Relaxed structures: CdMn3Se4

The amount of Bi in strained CdMn3Se4 was varied, by putting it in place of one Se atom (site 4 of 4) in cells of 32 and 8 atoms. In each cell the atoms and the lattice normal to the strained plane relaxed.

CdMn3Se4 (P3m1), under +2.4% of biaxial strain in the (0001) plane, spin-polarized, relaxed in PBE (VASP):
{"group": "P3m1", "cell": {"a": 4.356, "c": 13.398}, "sites": [["Cd", "1b", "1/3", "2/3", 0.4998], ["Mn", "1b", "1/3", "2/3", 0.9959], ["Mn", "1c", "2/3", "1/3", 0.2396], ["Mn", "1c", "2/3", "1/3", 0.7523], ["Se", "1b", "1/3", "2/3", 0.1881], ["Se", "1b", "1/3", "2/3", 0.7015], ["Se", "1c", "2/3", "1/3", 0.4304], ["Se", "1c", "2/3", "1/3", 0.9444]]}

Bi substituting for Se (site 4 of 4) in CdMn3Se4 (P3m1), under +2.4% of biaxial strain in the (0001) plane, 6.25% Bi, spin-polarized, relaxed in PBE (VASP):
{"group": "P3m1", "cell": {"a": 8.712, "c": 13.53}, "sites": [["Bi", "1a", 0, 0, 0.7159], ["Cd", "1a", 0, 0, 0.5041], ["Cd", "3d", 0.0049, 0.5025, 0.4943], ["Mn", "1a", 0, 0, 0.9885], ["Mn", "1c", "2/3", "1/3", 0.2436], ["Mn", "1c", "2/3", "1/3", 0.7526], ["Mn", "3d", 0.1656, 0.3313, 0.2373], ["Mn", "3d", 0.1809, 0.3619, 0.7589], ["Mn", "3d", 0.5014, 0.0029, 0], ["Se", "1a", 0, 0, 0.1807], ["Se", "1c", "2/3", "1/3", 0.4323], ["Se", "1c", "2/3", "1/3", 0.9426], ["Se", "3d", 0.1658, 0.3316, 0.4254], ["Se", "3d", 0.17, 0.3401, 0.9472], ["Se", "3d", 0.5007, 0.0014, 0.6971], ["Se", "3d", 0.5011, 0.0022, 0.189]]}

Bi substituting for Se (site 4 of 4) in CdMn3Se4 (P3m1), under +2.4% of biaxial strain in the (0001) plane, 25% Bi, spin-polarized, relaxed in PBE (VASP):
8
Lattice="2.1779 3.7723 0 -4.3558 0 0 0 0 14.094" pbc="T T T"
Mn -2.178 1.257 0.064
Se -2.178 1.257 2.618
Mn 0 2.515 3.333
Se 0 2.515 5.845
Cd -2.178 1.257 6.846
Bi -2.178 1.257 9.764
Mn 0 2.515 10.941
Se 0 2.515 13.468
